Relaxed structures: Zn2La

One point defect at a time was put into Zn2La: Zn vacancy; C interstitial; H interstitial. The perfect cell has 24 atoms. Its lattice was held, and the atoms relaxed.

A neutral Zn vacancy in Zn2La (Fd-3m), 24-atom cell, relaxed in PBE (VASP):
{"group": "R-3m", "cell": {"a": 11.331, "c": 13.878}, "sites": [["La", "6c", 0, 0, 0.3794], ["La", "18h", 0.0055, 0.5027, 0.6248], ["Zn", "9e", 0, 0.5, 0], ["Zn", "18g", 0, 0.253, 0.5], ["Zn", "18h", 0.083, 0.166, 0.1729]]}

A neutral C interstitial in Zn2La (Fd-3m), 24-atom cell, relaxed in PBE (VASP):
25
Lattice="8.0123 0 0 0 -8.0123 0 0 0 -8.0123" pbc="T T T"
Zn 5.031 -7.052 -7.119
Zn 6.989 -5.035 -7.087
Zn 0.996 -3.057 -7.016
Zn 3.009 -0.992 -7.006
La 2.06 -6.011 -5.952
La 6.044 -1.997 -6.042
Zn 5.172 -4.916 -5.204
Zn 2.951 -2.983 -5.062
Zn 7.076 -7.05 -5.046
Zn 1.007 -0.992 -5.003
C 3.761 -5.925 -4.251
La 7.954 -3.966 -4.017
La 4.064 -0.187 -3.948
Zn 0.893 -7.052 -2.981
Zn 5.011 -3.024 -3.002
Zn 7.033 -1.01 -2.989
Zn 2.808 -4.916 -2.84
La 5.821 -5.982 -2.191
La 1.971 -1.997 -1.969
Zn 0.926 -5.035 -1.023
Zn 7.008 -3.059 -1.004
Zn 5.023 -1.01 -0.979
Zn 2.966 -7.05 -0.936
La 3.996 -3.966 -0.058
La 8.011 -0.048 -0.002

A neutral H interstitial in Zn2La (Fd-3m), 24-atom cell, relaxed in PBE (VASP):
25
Lattice="8.0123 0 0 0 -8.0123 0 0 0 -8.0123" pbc="T T T"
Zn 7.029 -5.029 -7.062
Zn 5.008 -7.054 -7.049
Zn 0.999 -3.014 -7.013
Zn 2.997 -1.002 -7.033
La 2.026 -5.978 -5.986
La 5.987 -2.038 -6.029
Zn 5.142 -5.008 -5.138
Zn 7.018 -7.049 -5.026
Zn 2.974 -2.958 -5.039
Zn 0.979 -1.002 -5.015
H 3.703 -5.744 -4.309
La 7.973 -4.033 -4.015
La 4.022 -0.013 -3.99
Zn 0.964 -7.054 -3.004
Zn 4.974 -3.052 -3.038
Zn 6.994 -1.03 -3.011
Zn 2.875 -5.008 -2.871
La 6.005 -6.007 -2.007
La 1.983 -2.038 -2.025
Zn 2.986 -7.049 -0.994
Zn 0.95 -5.029 -0.983
Zn 6.995 -3.017 -1.017
Zn 5.001 -1.03 -1.018
La 3.997 -4.033 -0.039
La 8 -0.042 -0.013
